Relaxed structures: Hf4C3N

In strained Hf4C3N, one N atom in 4 was replaced by B, O or Cl. All runs used one cell of 32 atoms, in which the atoms and the lattice normal to the strained plane relaxed.

Hf4C3N (P4/mmm), under +1.6% of biaxial strain in the (001) plane, relaxed in PBE (VASP):
{"group": "P4/mmm", "cell": {"a": 4.693, "c": 4.589}, "sites": [["C", "1d", 0.5, 0.5, 0.5], ["C", "2f", 0, 0.5, 0], ["Hf", "1a", 0, 0, 0], ["Hf", "1c", 0.5, 0.5, 0], ["Hf", "2e", 0, 0.5, 0.5], ["N", "1b", 0, 0, 0.5]]}

B substituting for N in Hf4C3N (P4/mmm), under +1.6% of biaxial strain in the (001) plane, 1 in 4, relaxed in PBE (VASP):
{"group": "I4/mmm", "cell": {"a": 9.386, "c": 9.232}, "sites": [["B", "2b", 0, 0, 0.5], ["C", "8h", 0.2485, 0.2485, 0], ["C", "16n", 0, 0.2516, 0.2485], ["Hf", "4d", 0, 0.5, 0.25], ["Hf", "4e", 0, 0, 0.2474], ["Hf", "8f", 0.25, 0.25, 0.25], ["Hf", "8i", 0, 0.2504, 0], ["Hf", "8j", 0, 0.2512, 0.5], ["N", "2a", 0, 0, 0], ["N", "4c", 0, 0.5, 0]]}

O substituting for N in Hf4C3N (P4/mmm), under +1.6% of biaxial strain in the (001) plane, 1 in 4, relaxed in PBE (VASP):
{"group": "I4/mmm", "cell": {"a": 9.386, "c": 9.183}, "sites": [["C", "8h", 0.2492, 0.2492, 0.5], ["C", "16n", 0, 0.2491, 0.2508], ["Hf", "4d", 0, 0.5, 0.25], ["Hf", "4e", 0, 0, 0.2454], ["Hf", "8f", 0.25, 0.25, 0.25], ["Hf", "8i", 0, 0.2494, 0], ["Hf", "8j", 0, 0.2577, 0.5], ["N", "2a", 0, 0, 0], ["N", "4c", 0, 0.5, 0], ["O", "2b", 0, 0, 0.5]]}

Cl substituting for N in Hf4C3N (P4/mmm), under +1.6% of biaxial strain in the (001) plane, 1 in 4, relaxed in PBE (VASP):
{"group": "I4/mmm", "cell": {"a": 9.386, "c": 9.303}, "sites": [["C", "8h", 0.2491, 0.2491, 0.5], ["C", "16n", 0, 0.2491, 0.2508], ["Cl", "2b", 0, 0, 0.5], ["Hf", "4d", 0, 0.5, 0.25], ["Hf", "4e", 0, 0, 0.2294], ["Hf", "8f", 0.25, 0.25, 0.25], ["Hf", "8i", 0, 0.2502, 0], ["Hf", "8j", 0, 0.2709, 0.5], ["N", "2a", 0, 0, 0], ["N", "4c", 0, 0.5, 0]]}
